Relaxed structures: Ca2PbBr6

One point defect at a time was put into a sheet of Ca2PbBr6: Ca vacancy; Pb-on-Ca antisite; Br vacancy (next to 1 Ca and 2 Pb). The perfect cell has 27 atoms. Its lattice was held, and the atoms relaxed.

A neutral Ca vacancy in a sheet of Ca2PbBr6, 27-atom cell, relaxed in HSE06:
26
Lattice="-13.0054 0 0 6.5027 -11.3509 0 0 0 16.3248" pbc="T T F"
Br -8.315 -5.21 6.413
Br -11.381 -1.052 6.437
Br -6.274 -1.329 6.515
Br -6.581 -8.989 6.621
Br 2.132 -8.866 6.643
Br -2.167 -8.672 6.597
Br -4.222 -5.007 6.606
Br -2.111 -1.108 6.676
Br 0.001 -5.017 6.796
Pb -8.652 -0.2 7.99
Pb 6.455 -11.315 8.145
Ca -4.278 -7.481 8.087
Ca 4.221 -7.368 8.105
Ca -6.494 -3.874 8.108
Ca 0.014 -7.46 8.193
Ca -2.08 -3.84 8.2
Pb 2.019 -11.306 8.386
Br -4.515 -10.131 9.615
Br -6.46 -6.382 9.626
Br -0.322 -10.06 9.745
Br 4.672 -9.985 9.718
Br -4.294 -2.687 9.718
Br -8.445 -2.47 9.655
Br -2.224 -6.311 9.761
Br -0.143 -2.058 9.787
Br 2.186 -6.937 9.959

A neutral Ca vacancy in a sheet of Ca2PbBr6, 27-atom cell, relaxed in PBEsol:
26
Lattice="-12.7366 0 0 6.3683 -11.1297 0 0 0 16.3248" pbc="T T F"
Br -8.061 -5.073 6.242
Br -6.142 -1.272 6.466
Br -11.17 -1.103 6.48
Br -6.429 -8.74 6.563
Br 2.023 -8.68 6.609
Br -2.082 -8.472 6.581
Br -4.035 -4.858 6.601
Br -2.132 -1.153 6.711
Br 0.223 -4.911 7.098
Ca -8.587 -7.188 7.923
Pb -8.543 -0.185 7.928
Ca -4.206 -7.317 8.043
Ca -6.339 -3.756 8.026
Pb 6.285 -11.06 8.203
Ca 0 -7.404 8.296
Ca -1.992 -3.752 8.3
Pb 1.962 -11.089 8.395
Br -6.372 -6.21 9.543
Br -8.37 -2.503 9.528
Br -4.349 -9.863 9.621
Br 4.468 -9.601 9.655
Br -4.25 -2.638 9.743
Br -0.385 -9.916 9.797
Br -2.214 -6.227 9.798
Br -0.202 -2.006 9.914
Br 2.295 -7.114 10.036

A neutral Ca vacancy in a sheet of Ca2PbBr6, 27-atom cell, relaxed in r2SCAN:
26
Lattice="-12.9115 0 0 6.4557 -11.275 0 0 0 16.3248" pbc="T T F"
Br -8.255 -5.165 6.374
Br -11.285 -1.095 6.437
Br -6.213 -1.323 6.495
Br -6.526 -8.891 6.597
Br 2.109 -8.806 6.628
Br -2.143 -8.599 6.568
Br -4.172 -4.958 6.597
Br -2.126 -1.128 6.675
Br 0.063 -4.973 6.85
Pb -8.612 -0.197 7.958
Ca -4.249 -7.426 8.078
Ca -8.707 -7.32 8.071
Ca -6.447 -3.835 8.094
Pb 6.405 -11.238 8.157
Ca 0.013 -7.431 8.205
Ca -2.052 -3.808 8.223
Pb 1.999 -11.23 8.407
Br -4.446 -10.04 9.628
Br -6.42 -6.323 9.623
Br -8.444 -2.485 9.617
Br 4.604 -9.86 9.724
Br -4.278 -2.678 9.746
Br -0.349 -9.99 9.767
Br -2.207 -6.278 9.775
Br -0.15 -2.066 9.826
Br 2.203 -6.931 9.981

A neutral Pb-on-Ca antisite in a sheet of Ca2PbBr6, 27-atom cell, relaxed in HSE06:
27
Lattice="-13.0054 0 0 6.5027 -11.3509 0 0 0 16.3248" pbc="T T F"
Br -6.5 -1.397 6.539
Br -2.17 -1.397 6.539
Br -10.838 -1.251 6.461
Br -6.5 -8.733 6.6
Br -2.171 -8.733 6.6
Br 2.168 -8.724 6.601
Br -8.588 -5.096 6.592
Br -4.335 -5.063 6.629
Br -0.083 -5.096 6.592
Pb -2.158 -11.338 8.159
Pb 6.493 -11.338 8.159
Ca -8.661 -7.545 8.166
Ca -4.335 -7.536 8.17
Ca -0.009 -7.545 8.166
Ca -6.481 -3.823 8.165
Ca -2.189 -3.823 8.165
Pb 2.168 -3.807 8.16
Pb -4.335 -0.006 8.155
Br 2.168 -6.38 9.733
Br -6.501 -6.307 9.699
Br -2.17 -6.307 9.699
Br -4.335 -2.616 9.728
Br -4.335 -9.963 9.782
Br 0.006 -9.963 9.784
Br 4.329 -9.963 9.784
Br -8.557 -2.582 9.781
Br -0.113 -2.582 9.781

A neutral Pb-on-Ca antisite in a sheet of Ca2PbBr6, 27-atom cell, relaxed in PBEsol:
27
Lattice="-12.7366 0 0 6.3683 -11.1297 0 0 0 16.3248" pbc="T T F"
Br -10.614 -1.229 6.432
Br -6.366 -1.38 6.521
Br -2.125 -1.38 6.521
Br -6.365 -8.559 6.588
Br -2.126 -8.559 6.588
Br 2.123 -8.55 6.591
Br -8.406 -4.998 6.579
Br -4.246 -4.965 6.621
Br -0.085 -4.998 6.579
Pb -2.113 -11.12 8.158
Pb 6.359 -11.12 8.158
Ca -8.483 -7.398 8.167
Ca -4.246 -7.391 8.169
Ca -0.008 -7.398 8.167
Ca -6.348 -3.748 8.164
Ca -2.143 -3.748 8.164
Pb 2.123 -3.724 8.158
Pb -4.246 -0.006 8.157
Br 2.123 -6.258 9.746
Br -6.367 -6.184 9.707
Br -2.124 -6.184 9.707
Br -4.246 -2.569 9.741
Br -4.246 -9.763 9.799
Br 0.005 -9.762 9.802
Br 4.241 -9.762 9.802
Br -8.372 -2.531 9.8
Br -0.119 -2.531 9.8

A neutral Pb-on-Ca antisite in a sheet of Ca2PbBr6, 27-atom cell, relaxed in r2SCAN:
27
Lattice="-12.9115 0 0 6.4557 -11.275 0 0 0 16.3248" pbc="T T F"
Br -10.76 -1.241 6.432
Br -6.454 -1.395 6.518
Br -2.153 -1.395 6.518
Br -6.453 -8.672 6.585
Br -2.155 -8.672 6.585
Br 2.152 -8.661 6.585
Br -8.523 -5.063 6.576
Br -0.084 -5.063 6.576
Br -4.304 -5.03 6.617
Pb -2.142 -11.265 8.159
Pb 6.446 -11.265 8.159
Ca -8.599 -7.494 8.166
Ca -4.304 -7.487 8.17
Ca -0.008 -7.494 8.166
Ca -6.435 -3.798 8.164
Ca -2.173 -3.798 8.164
Pb 2.152 -3.774 8.159
Pb -4.304 -0.006 8.155
Br -6.454 -6.265 9.71
Br -2.154 -6.265 9.71
Br 2.152 -6.337 9.748
Br -4.304 -2.603 9.743
Br -4.304 -9.892 9.803
Br 0.006 -9.891 9.804
Br 4.298 -9.891 9.804
Br -8.489 -2.566 9.804
Br -0.119 -2.566 9.804

A neutral Br vacancy (next to 1 Ca and 2 Pb) in a sheet of Ca2PbBr6, 27-atom cell, spin-polarized, relaxed in HSE06:
26
Lattice="-13.0054 0 0 6.5027 -11.3509 0 0 0 16.3248" pbc="T T F"
Br 2.168 -8.641 6.524
Br -6.707 -1.407 6.505
Br -1.963 -1.407 6.505
Br -6.422 -8.696 6.604
Br -2.249 -8.696 6.604
Br -8.768 -5.036 6.728
Br -4.335 -4.989 6.662
Br 0.097 -5.036 6.728
Pb 2.168 -11.332 7.987
Pb -12.691 -0.008 8.067
Pb -8.984 -0.008 8.067
Ca -0.022 -7.608 8.161
Ca 4.357 -7.608 8.161
Ca -4.335 -7.447 8.218
Ca -6.537 -3.754 8.161
Ca -2.133 -3.754 8.161
Ca 2.168 -4.058 8.484
Br 0.037 -10.063 9.644
Br 4.298 -10.063 9.644
Br -6.545 -6.251 9.696
Br -2.125 -6.251 9.696
Br -8.741 -2.568 9.74
Br 0.071 -2.568 9.74
Br -4.335 -2.534 9.654
Br 2.168 -6.525 9.829
Br -4.335 -9.853 9.889

A neutral Br vacancy (next to 1 Ca and 2 Pb) in a sheet of Ca2PbBr6, 27-atom cell, spin-polarized, relaxed in PBEsol:
26
Lattice="-12.7366 0 0 6.3683 -11.1297 0 0 0 16.3248" pbc="T T F"
Br 2.123 -8.463 6.515
Br -6.555 -1.39 6.491
Br -1.936 -1.39 6.491
Br -6.295 -8.529 6.592
Br -2.196 -8.529 6.592
Br -8.582 -4.922 6.72
Br -4.246 -4.898 6.661
Br 0.091 -4.922 6.72
Pb 2.123 -11.12 7.972
Pb -12.451 -0.026 8.07
Pb -8.776 -0.026 8.07
Ca -8.47 -7.451 8.157
Ca -0.021 -7.451 8.157
Ca -4.246 -7.32 8.216
Ca -6.396 -3.689 8.172
Ca -2.095 -3.689 8.172
Ca 2.123 -3.927 8.46
Br 0.013 -9.871 9.65
Br 4.233 -9.871 9.65
Br -6.408 -6.138 9.707
Br -2.083 -6.138 9.707
Br -4.246 -2.479 9.671
Br 2.123 -6.371 9.814
Br -8.528 -2.513 9.771
Br 0.037 -2.513 9.771
Br -4.246 -9.674 9.892

A neutral Br vacancy (next to 1 Ca and 2 Pb) in a sheet of Ca2PbBr6, 27-atom cell, spin-polarized, relaxed in r2SCAN:
26
Lattice="-12.9115 0 0 6.4557 -11.275 0 0 0 16.3248" pbc="T T F"
Br 2.152 -8.577 6.518
Br -6.635 -1.41 6.482
Br -1.972 -1.41 6.482
Br -6.384 -8.628 6.586
Br -2.224 -8.628 6.586
Br -8.698 -4.995 6.718
Br -4.304 -4.96 6.653
Br 0.09 -4.995 6.718
Pb 2.152 -11.258 7.993
Pb -12.607 -0.025 8.043
Pb -8.913 -0.025 8.043
Ca -8.586 -7.551 8.167
Ca -0.022 -7.551 8.167
Ca -4.304 -7.406 8.217
Ca -6.484 -3.734 8.169
Ca -2.124 -3.734 8.169
Ca 2.152 -4.003 8.471
Br 0.018 -9.996 9.662
Br 4.286 -9.996 9.662
Br -6.494 -6.213 9.715
Br -2.114 -6.213 9.715
Br -4.304 -2.519 9.68
Br 2.152 -6.46 9.834
Br -8.661 -2.545 9.761
Br 0.053 -2.545 9.761
Br -4.304 -9.802 9.886
